Relaxed structures: HfAl

In HfAl, every Hf atom was replaced by Ti or Zr. Each began in the structure of HfAl, and the atoms and the lattice relaxed within its symmetry.

TiAl (Cmcm), relaxed in r2SCAN (VASP):
{"group": "Cmcm", "cell": {"a": 3.007, "b": 10.426, "c": 4.169}, "sites": [["Al", "4c", 0, 0.4278, 0.25], ["Ti", "4c", 0, 0.1671, 0.25]]}

TiAl (Cmcm), relaxed in PBE (CP2K):
{"group": "Cmcm", "cell": {"a": 3.021, "b": 10.487, "c": 4.178}, "sites": [["Al", "4c", 0, 0.4272, 0.25], ["Ti", "4c", 0, 0.1676, 0.25]]}

ZrAl (Cmcm), relaxed in PBE (CP2K):
{"group": "Cmcm", "cell": {"a": 3.386, "b": 10.946, "c": 4.291}, "sites": [["Al", "4c", 0, 0.4283, 0.25], ["Zr", "4c", 0, 0.1594, 0.25]]}

TiAl (Cmcm), held on the lattice of HfAl, relaxed in r2SCAN (VASP):
{"group": "Cmcm", "cell": {"a": 3.239, "b": 10.803, "c": 4.276}, "sites": [["Al", "4c", 0, 0.426, 0.25], ["Ti", "4c", 0, 0.1653, 0.25]]}

TiAl (Cmcm), held on the lattice of HfAl, relaxed in PBE (CP2K):
{"group": "Cmcm", "cell": {"a": 3.265, "b": 10.862, "c": 4.293}, "sites": [["Al", "4c", 0, 0.4251, 0.25], ["Ti", "4c", 0, 0.1656, 0.25]]}
